Relaxed structures: Ir2ZnGa

Films of Ir2ZnGa with (110) faces were cut to different thicknesses. Each has the bulk's composition, and bare surfaces. The in-plane lattice was held at the bulk's, and all atoms relaxed.

Ir2ZnGa (P4/mmm), relaxed in r2SCAN+SOC:
{"group": "P4/mmm", "cell": {"a": 3.01, "c": 6.022}, "sites": [["Ga", "1d", 0.5, 0.5, 0.5], ["Ir", "2g", 0, 0, 0.254], ["Zn", "1c", 0.5, 0.5, 0]]}

The (110) surface of Ir2ZnGa (P4/mmm), 6.4 Å film, relaxed in r2SCAN:
12
Lattice="6.0224 0 0 0 4.2548 0 0 0 17.2434" pbc="T T F"
Zn 0 0 6.399
Ga 3.011 0 6.357
Ir 1.536 2.127 6.607
Ir 4.486 2.127 6.607
Ir 1.534 0 8.622
Ir 4.488 0 8.622
Zn 0 2.127 8.622
Ga 3.011 2.127 8.622
Ir 1.536 2.127 10.637
Ir 4.486 2.127 10.637
Zn 0 0 10.844
Ga 3.011 0 10.886

The (110) surface of Ir2ZnGa (P4/mmm), 6.4 Å film, relaxed in PBEsol:
12
Lattice="6.0025 0 0 0 4.2433 0 0 0 17.2434" pbc="T T F"
Zn 0 0 6.392
Ga 3.001 0 6.358
Ir 1.525 2.122 6.613
Ir 4.478 2.122 6.613
Ir 1.526 0 8.622
Ir 4.476 0 8.622
Zn 0 2.122 8.622
Ga 3.001 2.122 8.622
Ir 1.525 2.122 10.63
Ir 4.478 2.122 10.63
Zn 0 0 10.852
Ga 3.001 0 10.885

The (110) surface of Ir2ZnGa (P4/mmm), 6.4 Å film, relaxed in r2SCAN+SOC:
12
Lattice="6.0216 0 0 0 4.2564 0 0 0 17.2434" pbc="T T F"
Zn 0 0 6.392
Ga 3.011 0 6.359
Ir 1.531 2.128 6.601
Ir 4.491 2.128 6.601
Ir 1.534 0 8.622
Ir 4.488 0 8.622
Zn 0 2.128 8.622
Ga 3.011 2.128 8.622
Ir 1.531 2.128 10.642
Ir 4.491 2.128 10.642
Zn 0 0 10.852
Ga 3.011 0 10.885

The (110) surface of Ir2ZnGa (P4/mmm), 8.5 Å film, relaxed in r2SCAN:
16
Lattice="6.0224 0 0 0 4.2548 0 0 0 19.3651" pbc="T T F"
Ga 3.011 0 6.349
Zn 0 0 6.377
Ir 1.524 2.127 6.6
Ir 4.499 2.127 6.6
Ir 1.53 0 8.635
Ir 4.492 0 8.635
Zn 0 2.127 8.643
Ga 3.011 2.127 8.634
Zn 0 0 10.723
Ga 3.011 0 10.731
Ir 1.53 2.127 10.73
Ir 4.492 2.127 10.73
Ir 1.524 0 12.765
Ir 4.499 0 12.765
Zn 0 2.127 12.988
Ga 3.011 2.127 13.016

The (110) surface of Ir2ZnGa (P4/mmm), 8.5 Å film, relaxed in PBEsol:
16
Lattice="6.0025 0 0 0 4.2433 0 0 0 19.3651" pbc="T T F"
Ga 3.001 0 6.343
Zn 0 0 6.364
Ir 1.511 2.122 6.616
Ir 4.491 2.122 6.616
Ir 1.522 0 8.629
Ir 4.48 0 8.629
Ga 3.001 2.122 8.645
Zn 0 2.122 8.657
Zn 0 0 10.708
Ga 3.001 0 10.72
Ir 1.522 2.122 10.737
Ir 4.48 2.122 10.737
Ir 1.511 0 12.749
Ir 4.491 0 12.749
Zn 0 2.122 13.001
Ga 3.001 2.122 13.022

The (110) surface of Ir2ZnGa (P4/mmm), 8.5 Å film, relaxed in r2SCAN+SOC:
16
Lattice="6.0216 0 0 0 4.2564 0 0 0 19.3651" pbc="T T F"
Ga 3.011 0 6.34
Zn 0 0 6.37
Ir 1.527 2.128 6.598
Ir 4.495 2.128 6.598
Ir 1.529 0 8.628
Ir 4.492 0 8.628
Zn 0 2.128 8.646
Ga 3.011 2.128 8.641
Zn 0 0 10.719
Ga 3.011 0 10.724
Ir 1.529 2.128 10.737
Ir 4.492 2.128 10.737
Ir 1.527 0 12.767
Ir 4.495 0 12.767
Zn 0 2.128 12.995
Ga 3.011 2.128 13.025

The (110) surface of Ir2ZnGa (P4/mmm), 10.6 Å film, relaxed in r2SCAN:
20
Lattice="6.0224 0 0 0 4.2548 0 0 0 21.4868" pbc="T T F"
Ga 3.011 0 6.346
Zn 0 0 6.385
Ir 1.527 2.127 6.593
Ir 4.495 2.127 6.593
Ir 1.533 0 8.637
Ir 4.489 0 8.637
Zn 0 2.127 8.634
Ga 3.011 2.127 8.622
Zn 0 0 10.743
Ga 3.011 0 10.743
Ir 1.529 2.127 10.743
Ir 4.493 2.127 10.743
Ir 1.533 0 12.85
Ir 4.489 0 12.85
Zn 0 2.127 12.853
Ga 3.011 2.127 12.865
Ir 1.527 2.127 14.894
Ir 4.495 2.127 14.894
Zn 0 0 15.102
Ga 3.011 0 15.141

The (110) surface of Ir2ZnGa (P4/mmm), 10.6 Å film, relaxed in PBEsol:
20
Lattice="6.0025 0 0 0 4.2433 0 0 0 21.4868" pbc="T T F"
Ga 3.001 0 6.347
Zn 0 0 6.378
Ir 1.516 2.122 6.61
Ir 4.487 2.122 6.61
Ir 1.524 0 8.64
Ir 4.478 0 8.64
Zn 0 2.122 8.645
Ga 3.001 2.122 8.631
Zn 0 0 10.743
Ga 3.001 0 10.743
Ir 1.52 2.122 10.743
Ir 4.482 2.122 10.743
Ir 1.524 0 12.847
Ir 4.478 0 12.847
Zn 0 2.122 12.841
Ga 3.001 2.122 12.856
Ir 1.516 2.122 14.876
Ir 4.487 2.122 14.876
Zn 0 0 15.109
Ga 3.001 0 15.14

The (110) surface of Ir2ZnGa (P4/mmm), 10.6 Å film, relaxed in r2SCAN+SOC:
20
Lattice="6.0216 0 0 0 4.2564 0 0 0 21.4868" pbc="T T F"
Ga 3.011 0 6.346
Zn 0 0 6.383
Ir 1.528 2.128 6.588
Ir 4.493 2.128 6.588
Ir 1.532 0 8.633
Ir 4.49 0 8.633
Zn 0 2.128 8.633
Ga 3.011 2.128 8.625
Zn 0 0 10.743
Ga 3.011 0 10.743
Ir 1.528 2.128 10.743
Ir 4.494 2.128 10.743
Ir 1.532 0 12.854
Ir 4.49 0 12.854
Zn 0 2.128 12.854
Ga 3.011 2.128 12.862
Ir 1.528 2.128 14.899
Ir 4.493 2.128 14.899
Zn 0 0 15.104
Ga 3.011 0 15.141

The (110) surface of Ir2ZnGa (P4/mmm), 12.7 Å film, relaxed in r2SCAN:
24
Lattice="6.0224 0 0 0 4.2548 0 0 0 23.6085" pbc="T T F"
Ga 3.011 0 6.336
Zn 0 0 6.381
Ir 1.53 2.127 6.593
Ir 4.493 2.127 6.593
Ir 1.532 0 8.63
Ir 4.49 0 8.63
Zn 0 2.127 8.638
Ga 3.011 2.127 8.627
Zn 0 0 10.733
Ga 3.011 0 10.728
Ir 1.531 2.127 10.748
Ir 4.492 2.127 10.748
Ir 1.531 0 12.86
Ir 4.492 0 12.86
Zn 0 2.127 12.875
Ga 3.011 2.127 12.881
Zn 0 0 14.971
Ga 3.011 0 14.981
Ir 1.532 2.127 14.978
Ir 4.49 2.127 14.978
Ir 1.53 0 17.015
Ir 4.493 0 17.015
Zn 0 2.127 17.228
Ga 3.011 2.127 17.273

The (110) surface of Ir2ZnGa (P4/mmm), 12.7 Å film, relaxed in PBEsol:
24
Lattice="6.0025 0 0 0 4.2433 0 0 0 23.6085" pbc="T T F"
Ga 3.001 0 6.336
Zn 0 0 6.373
Ir 1.52 2.122 6.614
Ir 4.483 2.122 6.614
Ir 1.523 0 8.632
Ir 4.479 0 8.632
Ga 3.001 2.122 8.643
Zn 0 2.122 8.654
Zn 0 0 10.729
Ga 3.001 0 10.724
Ir 1.521 2.122 10.757
Ir 4.481 2.122 10.757
Ir 1.521 0 12.852
Ir 4.481 0 12.852
Zn 0 2.122 12.88
Ga 3.001 2.122 12.884
Zn 0 0 14.955
Ga 3.001 0 14.965
Ir 1.523 2.122 14.977
Ir 4.479 2.122 14.977
Ir 1.52 0 16.995
Ir 4.483 0 16.995
Zn 0 2.122 17.236
Ga 3.001 2.122 17.273

The (110) surface of Ir2ZnGa (P4/mmm), 12.7 Å film, relaxed in r2SCAN+SOC:
24
Lattice="6.0216 0 0 0 4.2564 0 0 0 23.6085" pbc="T T F"
Ga 3.011 0 6.333
Zn 0 0 6.376
Ir 1.532 2.128 6.586
Ir 4.489 2.128 6.586
Ir 1.531 0 8.623
Ir 4.49 0 8.623
Zn 0 2.128 8.636
Ga 3.011 2.128 8.631
Zn 0 0 10.729
Ga 3.011 0 10.726
Ir 1.53 2.128 10.748
Ir 4.492 2.128 10.748
Ir 1.53 0 12.86
Ir 4.492 0 12.86
Zn 0 2.128 12.879
Ga 3.011 2.128 12.883
Zn 0 0 14.972
Ga 3.011 0 14.978
Ir 1.531 2.128 14.986
Ir 4.49 2.128 14.986
Ir 1.532 0 17.022
Ir 4.489 0 17.022
Zn 0 2.128 17.232
Ga 3.011 2.128 17.275
